Magnetic moments of Ag3Ni3CrO8 (R-3m)

The starting structure is that of Li3Ni3MnO8 (C2/m), with Mn replaced by Cr, and Li replaced by Ag.

Method
VASP relaxed the atoms and the lattice in PBE+U, with PBE PAW potentials (O, Cr_pv, Ni_pv, Ag), a 520 eV cutoff, Gaussian smearing of 0.05 eV, U = 3.7 eV on Cr d, U = 6.2 eV on Ni d and 5×5×5 k-points along the computed cell's own vectors. r2SCAN was run once at that geometry, with no U, from the same starting spins. Its potential for Cr has the 3p shell in the core. The spins are collinear and spin–orbit coupling is left out, so no moment has an orbital part. An atom's moment is the part within a sphere round it, so the atoms' moments needn't add up to the cell's. In a test, such moments on V to Ni lay typically 0.2 to 0.4 μB from measured ordered moments. In a test, a search of spin orders like the one below ended with antiparallel spins for three in four known antiferromagnets, and with parallel ones for seven in eight ferromagnets.

Computing times, on virtual CPUs of a shared server
Method | k-points | Work | Runs | Total CPU time
PBE+U (VASP) | 5×5×5 | 1 cell of 15 atoms, relaxed | 12 | 11 h
r2SCAN (VASP) | 5×5×5 | 1 cell of 15 atoms, fixed geometry | 1 | 45 min
A total includes any relaxation, mostly from another method's geometry, and further runs for band edges, spin states, other properties or references, whose cells and meshes can differ.

The atoms moved far, or the cell changed much in shape, as it relaxed. So its bonds may not be those of the starting structure. In a metal, r2SCAN tends to overstate moments. The PBE+U formation energy is against the pure elements, each relaxed by the same method but with no U on Cr or Ni. It includes the fitted corrections of Wang et al. (2021) that the Materials Project uses: −0.687 eV for each O, −1.999 eV for each Cr and −2.541 eV for each Ni. In a test on known compounds, such values lay typically 0.05 eV per atom from measured enthalpies, and over 0.18 in one case of ten. It doesn't show whether the crystal is stable against other compounds.

Structure
The crystal is trigonal, R-3m (No. 166, hexagonal axes), with a = 5.950 Å, c = 18.518 Å. These and the sites are of the conventional cell, and the computed one has 15 atoms.

Element | Site | Position | Spin moment in PBE+U (μB) | Spin moment in r2SCAN (μB)
O | 18h | 0.0063, 0.5032, 0.1106 | −0.11 | 0.00
O | 6c | 0, 0, 0.1185 | −0.37 | −0.16
Cr | 3b | 0, 0, 1/2 | 2.81 | 2.68
Ni | 9d | 0, 1/2, 1/2 | 1.38 | 0.92
Ag | 9e | 0, 1/2, 0 | −0.12 | −0.05

Results
Property | Method and value
Net spin moment of the 15-atom cell | PBE+U gives 5.00 μB, r2SCAN gives 5.00 μB
Formation energy | PBE+U gives −1.030 eV/atom
Volume | PBE+U gives 12.62 Å³ per atom

In PBE+U the state given has antiparallel spins that don't cancel, and no gap or one of under 0.1 eV. Its spins started with sizes of 4 μB on Cr and 1 μB on Ni. The crystal was first relaxed from a start with parallel spins, and two other patterns of signs were then tried at that geometry. The first state is the one given. The nearest other had antiparallel spins that don't cancel, with a net moment of 3.45 μB for this cell, and lay 43 meV per atom of Cr or Ni above it. An order that wasn't tried may lie lower. The relaxation kept the symmetry of the atoms and their starting spins. Any distortions of under 0.02 Å were then averaged out. The crystal started in the space group C2/m and ended in R-3m.